Relaxed structures: Na2TlNbO4

In Na2TlNbO4, one Nb atom in 4 was replaced by Sn or Ta. All runs used one cell of 32 atoms, in which the atoms and the lattice relaxed.

Na2TlNbO4 (I-42m), relaxed in vdW-DF3-opt2 (Quantum ESPRESSO):
{"group": "I-42m", "cell": {"a": 5.905, "c": 7.618}, "sites": [["Na", "4d", 0, 0.5, 0.25], ["Nb", "2b", 0, 0, 0.5], ["O", "8i", 0.1836, 0.1836, 0.6395], ["Tl", "2a", 0, 0, 0]]}

Sn substituting for Nb in Na2TlNbO4 (I-42m), 1 in 4, spin-polarized, relaxed in r2SCAN (VASP):
{"group": "I-4m2", "cell": {"a": 8.22, "c": 15.463}, "sites": [["Na", "16j", 0.2471, 0.2523, 0.3756], ["Nb", "2b", 0, 0, 0.5], ["Nb", "2c", 0, 0.5, 0.25], ["Nb", "2d", 0, 0.5, 0.75], ["O", "8i", 0, 0.1871, 0.4327], ["O", "8i", 0, 0.2018, 0.9304], ["O", "8i", 0, 0.3135, 0.1824], ["O", "8i", 0, 0.3156, 0.6804], ["Sn", "2a", 0, 0, 0], ["Tl", "4e", 0, 0, 0.2472], ["Tl", "4f", 0, 0.5, 0.5117]]}

Sn substituting for Nb in Na2TlNbO4 (I-42m), 1 in 4, spin-polarized, relaxed in PBEsol (VASP):
{"group": "I-4m2", "cell": {"a": 8.217, "c": 15.412}, "sites": [["Na", "16j", 0.2465, 0.2522, 0.3758], ["Nb", "2b", 0, 0, 0.5], ["Nb", "2c", 0, 0.5, 0.25], ["Nb", "2d", 0, 0.5, 0.75], ["O", "8i", 0, 0.1878, 0.4332], ["O", "8i", 0, 0.2032, 0.9306], ["O", "8i", 0, 0.3126, 0.183], ["O", "8i", 0, 0.3152, 0.6807], ["Sn", "2a", 0, 0, 0], ["Tl", "4e", 0, 0, 0.246], ["Tl", "4f", 0, 0.5, 0.5131]]}

Ta substituting for Nb in Na2TlNbO4 (I-42m), 1 in 4, relaxed in r2SCAN (VASP):
{"group": "I-4m2", "cell": {"a": 8.316, "c": 15.22}, "sites": [["Na", "16j", 0.2499, 0.25, 0.6252], ["Nb", "2b", 0, 0, 0.5], ["Nb", "2c", 0, 0.5, 0.25], ["Nb", "2d", 0, 0.5, 0.75], ["O", "8i", 0, 0.1832, 0.4302], ["O", "8i", 0, 0.1838, 0.9299], ["O", "8i", 0, 0.3167, 0.6803], ["O", "8i", 0, 0.3167, 0.1802], ["Ta", "2a", 0, 0, 0], ["Tl", "4e", 0, 0, 0.2503], ["Tl", "4f", 0, 0.5, 0.5]]}

Ta substituting for Nb in Na2TlNbO4 (I-42m), 1 in 4, relaxed in PBEsol (VASP):
{"group": "I-4m2", "cell": {"a": 8.324, "c": 15.098}, "sites": [["Na", "16j", 0.2498, 0.25, 0.6252], ["Nb", "2b", 0, 0, 0.5], ["Nb", "2c", 0, 0.5, 0.25], ["Nb", "2d", 0, 0.5, 0.75], ["O", "8i", 0, 0.1835, 0.4302], ["O", "8i", 0, 0.1843, 0.9298], ["O", "8i", 0, 0.3164, 0.6803], ["O", "8i", 0, 0.3164, 0.1802], ["Ta", "2a", 0, 0, 0], ["Tl", "4e", 0, 0, 0.2504], ["Tl", "4f", 0, 0.5, 0.0001]]}

Ta substituting for Nb in Na2TlNbO4 (I-42m), 1 in 4, relaxed in vdW-DF3-opt2 (Quantum ESPRESSO):
{"group": "I-4m2", "cell": {"a": 8.353, "c": 15.243}, "sites": [["Na", "16j", 0.2499, 0.25, 0.6252], ["Nb", "2b", 0, 0, 0.5], ["Nb", "2c", 0, 0.5, 0.25], ["Nb", "2d", 0, 0.5, 0.75], ["O", "8i", 0, 0.1835, 0.4302], ["O", "8i", 0, 0.184, 0.93], ["O", "8i", 0, 0.3164, 0.1803], ["O", "8i", 0, 0.3165, 0.6803], ["Ta", "2a", 0, 0, 0], ["Tl", "4e", 0, 0, 0.2504], ["Tl", "4f", 0, 0.5, 0.5001]]}
